Relaxed structures: In5P2Sb3

In In5P2Sb3, one In atom in 15 (site 3 of 5) was replaced by Sn or Pb. All runs used one cell of 30 atoms, in which the atoms and the lattice relaxed.

In5P2Sb3 (Cm), relaxed in r2SCAN (our DFT code):
{"group": "Cm", "cell": {"a": 7.705, "b": 4.454, "c": 18.429, "beta": 98.01}, "sites": [["In", "2a", 0.0932, 0.5, 0.7797], ["In", "2a", 0.1998, 0, 0.5999], ["In", "2a", 0.3066, 0.5, 0.4198], ["In", "2a", 0.4017, 0, 0.2059], ["In", "2a", 0.4975, 0.5, 0.9926], ["P", "2a", 0.0465, 0.5, 0.6397], ["P", "2a", 0.1531, 0, 0.4591], ["Sb", "2a", 0.2546, 0.5, 0.2639], ["Sb", "2a", 0.3506, 0, 0.0512], ["Sb", "2a", 0.4464, 0.5, 0.8384]]}

In5P2Sb3 (Cm), relaxed in PBEsol (our DFT code):
{"group": "Cm", "cell": {"a": 7.666, "b": 4.427, "c": 18.316, "beta": 98.03}, "sites": [["In", "2a", 0.0025, 0, 0.008], ["In", "2a", 0.098, 0.5, 0.7936], ["In", "2a", 0.1927, 0, 0.5784], ["In", "2a", 0.3002, 0.5, 0.3999], ["In", "2a", 0.4073, 0, 0.2218], ["P", "2a", 0.347, 0.5, 0.5413], ["P", "2a", 0.4541, 0, 0.3615], ["Sb", "2a", 0.0539, 0, 0.162], ["Sb", "2a", 0.1492, 0.5, 0.9484], ["Sb", "2a", 0.2451, 0, 0.735]]}

In5P2Sb3 (Cm), relaxed in optPBE-vdW (VASP):
{"group": "Cm", "cell": {"a": 7.828, "b": 4.52, "c": 18.689, "beta": 98.04}, "sites": [["In", "2a", 0.0927, 0.5, 0.7782], ["In", "2a", 0.1998, 0, 0.6001], ["In", "2a", 0.3073, 0.5, 0.4214], ["In", "2a", 0.4021, 0, 0.2065], ["In", "2a", 0.4975, 0.5, 0.992], ["P", "2a", 0.046, 0.5, 0.6388], ["P", "2a", 0.1531, 0, 0.4589], ["Sb", "2a", 0.2549, 0.5, 0.2648], ["Sb", "2a", 0.3507, 0, 0.0514], ["Sb", "2a", 0.4459, 0.5, 0.8378]]}

In5P2Sb3 (Cm), relaxed in r2SCAN+rVV10 (our DFT code):
{"group": "Cm", "cell": {"a": 7.662, "b": 4.434, "c": 18.345, "beta": 97.98}, "sites": [["In", "2a", 0.0027, 0, 0.0075], ["In", "2a", 0.0986, 0.5, 0.7942], ["In", "2a", 0.1934, 0, 0.5801], ["In", "2a", 0.3001, 0.5, 0.4001], ["In", "2a", 0.4069, 0, 0.2205], ["P", "2a", 0.3469, 0.5, 0.541], ["P", "2a", 0.4535, 0, 0.3606], ["Sb", "2a", 0.0533, 0, 0.1616], ["Sb", "2a", 0.1492, 0.5, 0.9487], ["Sb", "2a", 0.2454, 0, 0.7359]]}

Sn substituting for In (site 3 of 5) in In5P2Sb3 (Cm), 1 in 15, spin-polarized, relaxed in r2SCAN (our DFT code):
30
Lattice="6.7217 -3.8808 -0.0006 -6.7208 -3.8792 0.0003 2.2417 -1.2942 -18.1163" pbc="T T T"
Sb 2.246 -6.47 -17.196
Sb 0.001 -2.583 -17.202
Sb 4.478 -2.589 -17.202
In 2.249 -6.472 -14.372
In 0.002 -2.58 -14.377
In 4.476 -2.592 -14.377
Sb 0.001 -7.751 -13.341
Sb -2.229 -3.886 -13.34
Sb 2.233 -3.885 -13.341
In -2.246 -3.876 -10.501
In 2.25 -3.877 -10.502
In 6.723 -3.89 -10.502
P 0.002 -5.174 -9.764
P 4.483 -5.174 -9.832
P 2.242 -1.295 -9.832
In 4.482 -5.174 -7.278
In 2.241 -1.294 -7.277
Sn 0.001 -5.174 -7.177
P 2.296 -6.499 -6.542
P 4.426 -2.616 -6.544
P -0.002 -2.525 -6.544
In 2.249 -6.471 -3.976
In -0.002 -2.581 -3.978
In 4.475 -2.588 -3.978
Sb 0 -7.755 -2.948
Sb -2.235 -3.882 -2.936
Sb 2.236 -3.882 -2.948
In 0 -7.758 -0.124
In -2.238 -3.881 -0.11
In 2.239 -3.88 -0.124

Sn substituting for In (site 3 of 5) in In5P2Sb3 (Cm), 1 in 15, spin-polarized, relaxed in PBEsol (our DFT code):
30
Lattice="6.6835 -3.8587 -0.0006 -6.6821 -3.8563 0.0003 2.2291 -1.287 -18.0183" pbc="T T T"
Sb 2.235 -6.433 -17.099
Sb 0.001 -2.567 -17.106
Sb 4.452 -2.575 -17.106
In 2.238 -6.435 -14.293
In 0.002 -2.564 -14.298
In 4.45 -2.578 -14.298
Sb 0.002 -7.706 -13.263
Sb -2.214 -3.864 -13.262
Sb 2.221 -3.863 -13.263
In -2.231 -3.855 -10.437
In 2.236 -3.856 -10.439
In 6.686 -3.866 -10.439
P 4.458 -5.145 -9.784
P 2.229 -1.287 -9.783
P 0.002 -5.144 -9.717
In 4.457 -5.145 -7.239
In 2.229 -1.287 -7.239
Sn 0.002 -5.144 -7.136
P 2.281 -6.46 -6.511
P 4.404 -2.598 -6.515
P -0.003 -2.514 -6.514
In 2.236 -6.434 -3.959
In -0.003 -2.568 -3.962
In 4.45 -2.571 -3.963
Sb 0 -7.71 -2.933
Sb -2.223 -3.859 -2.917
Sb 2.223 -3.859 -2.933
In 0 -7.713 -0.126
In -2.225 -3.858 -0.108
In 2.226 -3.858 -0.126

Sn substituting for In (site 3 of 5) in In5P2Sb3 (Cm), 1 in 15, spin-polarized, relaxed in optPBE-vdW (VASP):
30
Lattice="6.8231 -3.9393 -0.0007 -6.8204 -3.9347 0.0003 2.2757 -1.3139 -18.4094" pbc="T T T"
Sb 2.28 -6.565 -17.471
Sb 0.001 -2.621 -17.48
Sb 4.546 -2.628 -17.48
In 2.283 -6.566 -14.604
In 0.003 -2.619 -14.611
In 4.545 -2.631 -14.611
Sb 0.002 -7.867 -13.557
Sb -2.262 -3.942 -13.558
Sb 2.269 -3.941 -13.557
In -2.278 -3.933 -10.676
In 2.286 -3.935 -10.676
In 6.826 -3.95 -10.676
P 4.552 -5.252 -9.987
P 2.276 -1.315 -9.987
P 0.003 -5.25 -9.932
In 4.55 -5.253 -7.396
In -4.544 -5.247 -7.395
Sn 0.002 -5.25 -7.306
P 2.331 -6.594 -6.64
P 4.494 -2.654 -6.643
P -0.002 -2.563 -6.643
In 2.286 -6.568 -4.038
In -0.002 -2.617 -4.042
In 4.541 -2.627 -4.042
Sb 0.001 -7.867 -2.994
Sb -2.267 -3.94 -2.981
Sb 2.268 -3.94 -2.994
In 0.002 -7.871 -0.126
In -2.27 -3.938 -0.112
In 2.273 -3.939 -0.126

Sn substituting for In (site 3 of 5) in In5P2Sb3 (Cm), 1 in 15, spin-polarized, relaxed in r2SCAN+rVV10 (our DFT code):
30
Lattice="6.6897 -3.8623 -0.0007 -6.6888 -3.8607 0.0003 2.2313 -1.2883 -18.022" pbc="T T T"
Sb 2.237 -6.44 -17.104
Sb 0.001 -2.57 -17.111
Sb 4.457 -2.577 -17.111
In 2.24 -6.442 -14.295
In 0.002 -2.566 -14.301
In 4.453 -2.58 -14.301
Sb 0.001 -7.713 -13.267
Sb -2.216 -3.869 -13.266
Sb 2.221 -3.867 -13.267
In -2.233 -3.859 -10.44
In 2.237 -3.86 -10.442
In 6.692 -3.87 -10.442
P 4.462 -5.15 -9.787
P 2.231 -1.288 -9.786
P 0.002 -5.15 -9.709
In 4.461 -5.149 -7.241
In 2.231 -1.288 -7.241
Sn 0.002 -5.149 -7.131
P 2.285 -6.468 -6.515
P 4.406 -2.603 -6.517
P -0.002 -2.514 -6.517
In 2.239 -6.441 -3.959
In -0.003 -2.569 -3.961
In 4.454 -2.575 -3.961
Sb 0 -7.718 -2.934
Sb -2.224 -3.864 -2.92
Sb 2.225 -3.864 -2.934
In 0 -7.721 -0.125
In -2.227 -3.862 -0.108
In 2.228 -3.862 -0.125

Pb substituting for In (site 3 of 5) in In5P2Sb3 (Cm), 1 in 15, spin-polarized, relaxed in r2SCAN (our DFT code):
30
Lattice="6.7391 -3.8908 -0.0027 -6.7319 -3.8783 0.0013 2.2518 -1.3001 -18.1936" pbc="T T T"
Sb 2.256 -6.479 -17.251
Sb 0.006 -2.591 -17.281
Sb 4.496 -2.596 -17.282
In 0.01 -2.593 -14.452
In 4.499 -2.599 -14.453
In 2.26 -6.481 -14.427
Sb -2.23 -3.889 -13.409
Sb 2.252 -3.885 -13.41
Sb 6.739 -3.894 -13.412
In -2.242 -3.882 -10.56
In 2.26 -3.884 -10.562
In 6.742 -3.902 -10.563
P -4.482 -5.176 -9.873
P 0.009 -5.182 -9.896
P 4.497 -5.186 -9.876
In 4.498 -5.185 -7.31
In 2.249 -1.298 -7.309
Pb 0.007 -5.181 -7.191
P 2.399 -6.562 -6.536
P 4.345 -2.678 -6.539
P 0.001 -2.419 -6.537
In 2.285 -6.496 -3.986
In 0.002 -2.553 -3.987
In 4.461 -2.612 -3.989
Sb 0.004 -7.739 -2.944
Sb -2.218 -3.896 -2.939
Sb 2.221 -3.899 -2.944
In 0.009 -7.759 -0.123
In -2.23 -3.889 -0.118
In 2.241 -3.893 -0.123

Pb substituting for In (site 3 of 5) in In5P2Sb3 (Cm), 1 in 15, spin-polarized, relaxed in PBEsol (our DFT code):
30
Lattice="6.6934 -3.8644 -0.0015 -6.6893 -3.8574 0.0008 2.2342 -1.2899 -18.0988" pbc="T T T"
Sb 2.238 -6.438 -17.15
Sb 0.003 -2.573 -17.189
Sb 4.463 -2.578 -17.189
In 0.006 -2.574 -14.377
In 4.465 -2.58 -14.378
In 2.24 -6.44 -14.344
Sb -2.216 -3.867 -13.327
Sb 2.233 -3.858 -13.329
Sb 6.69 -3.867 -13.329
In -2.224 -3.862 -10.489
In 2.237 -3.861 -10.491
In 6.695 -3.869 -10.492
P 0.007 -5.15 -9.832
P 4.465 -5.152 -9.828
P -4.456 -5.146 -9.826
In 4.464 -5.151 -7.271
In 2.232 -1.288 -7.27
Pb 0.004 -5.149 -7.128
P 2.387 -6.524 -6.515
P 4.307 -2.663 -6.518
P -0.001 -2.396 -6.517
In 2.273 -6.459 -3.983
In 4.425 -2.596 -3.987
In 0 -2.531 -3.986
Sb 0.002 -7.687 -2.932
Sb -2.199 -3.877 -2.926
Sb 2.201 -3.878 -2.932
In 0.004 -7.709 -0.132
In -2.216 -3.867 -0.124
In 2.222 -3.869 -0.132

Pb substituting for In (site 3 of 5) in In5P2Sb3 (Cm), 1 in 15, spin-polarized, relaxed in optPBE-vdW (VASP):
30
Lattice="6.8298 -3.9432 -0.0001 -6.8285 -3.941 0 2.2767 -1.3144 -18.4948" pbc="T T T"
Sb -0.001 -2.627 -17.568
Sb 4.551 -2.629 -17.568
Sb 2.278 -6.571 -17.52
In 2.281 -6.573 -14.651
In 0.004 -2.63 -14.694
In 4.556 -2.631 -14.694
Sb -2.264 -3.949 -13.62
Sb 2.279 -3.936 -13.62
Sb 6.825 -3.949 -13.62
In -2.267 -3.947 -10.718
In 2.279 -3.943 -10.718
In 6.831 -3.945 -10.718
P -4.549 -5.255 -10.032
P 0.006 -5.259 -10.042
P 4.555 -5.259 -10.032
In -4.551 -5.254 -7.425
In 4.552 -5.258 -7.425
Pb -0.001 -5.255 -7.273
P 2.451 -6.671 -6.652
P 4.374 -2.729 -6.655
P -0.002 -2.423 -6.655
In 2.322 -6.596 -4.08
In 4.502 -2.653 -4.084
In -0.004 -2.571 -4.084
Sb -0.004 -7.84 -2.997
Sb -2.242 -3.961 -2.994
Sb 2.237 -3.96 -2.997
In 0 -7.868 -0.139
In -2.262 -3.95 -0.135
In 2.262 -3.95 -0.139

Pb substituting for In (site 3 of 5) in In5P2Sb3 (Cm), 1 in 15, spin-polarized, relaxed in r2SCAN+rVV10 (our DFT code):
30
Lattice="6.7109 -3.8745 -0.0039 -6.6993 -3.8544 0.0019 2.2448 -1.2961 -18.0984" pbc="T T T"
Sb 2.252 -6.448 -17.157
Sb 0.009 -2.578 -17.19
Sb 4.478 -2.587 -17.192
In 0.015 -2.581 -14.377
In 4.483 -2.591 -14.378
In 2.258 -6.452 -14.348
Sb -2.214 -3.87 -13.333
Sb 2.245 -3.867 -13.336
Sb 6.712 -3.878 -13.338
In -2.226 -3.863 -10.498
In 2.251 -3.867 -10.502
In 6.715 -3.884 -10.503
P 0.013 -5.156 -9.836
P 4.481 -5.162 -9.832
P -4.458 -5.147 -9.828
In 4.482 -5.161 -7.276
In 2.24 -1.294 -7.274
Pb 0.012 -5.155 -7.141
P 2.393 -6.53 -6.51
P 4.327 -2.666 -6.513
P 0.002 -2.407 -6.511
In 2.28 -6.465 -3.969
In 4.442 -2.601 -3.972
In 0.004 -2.539 -3.97
Sb 0.007 -7.696 -2.931
Sb -2.206 -3.874 -2.923
Sb 2.21 -3.88 -2.931
In 0.014 -7.719 -0.125
In -2.216 -3.869 -0.117
In 2.234 -3.875 -0.125
